Relaxed structures: CdZrSb2

In CdZrSb2, every Zr atom was replaced by Ti, Nb, Hf or Ta. Each began in the structure of CdZrSb2, and the atoms and the lattice relaxed within its symmetry.

CdTiSb2 (P3m1), held on the lattice of CdZrSb2, relaxed in PBE (VASP):
{"group": "P3m1", "cell": {"a": 4.735, "c": 6.267}, "sites": [["Cd", "1b", "1/3", "2/3", 0.9646], ["Sb", "1a", 0, 0, 0.1054], ["Sb", "1b", "1/3", "2/3", 0.5173], ["Ti", "1a", 0, 0, 0.6527]]}
